Relaxed structures: CdSe

In CdSe, one Se atom in 16 was replaced by S, Sb or Te. All runs used one cell of 32 atoms, in which the atoms and the lattice relaxed.

S substituting for Se in CdSe (F-43m), 1 in 16, relaxed in PBEsol (VASP):
{"group": "I-43m", "cell": {"a": 12.148}, "sites": [["Cd", "8c", 0.1208, 0.1208, 0.1208], ["Cd", "24g", 0.1248, 0.3743, 0.3743], ["S", "2a", 0, 0, 0], ["Se", "6b", 0, 0, 0.5], ["Se", "24g", 0.0003, 0.2487, 0.2487]]}

Sb substituting for Se in CdSe (F-43m), 1 in 16, relaxed in PBEsol (VASP):
{"group": "I-43m", "cell": {"a": 12.226}, "sites": [["Cd", "8c", 0.1288, 0.1288, 0.1288], ["Cd", "24g", 0.1237, 0.1237, 0.6263], ["Sb", "2a", 0, 0, 0], ["Se", "6b", 0, 0, 0.5], ["Se", "24g", 0.0004, 0.2522, 0.2522]]}
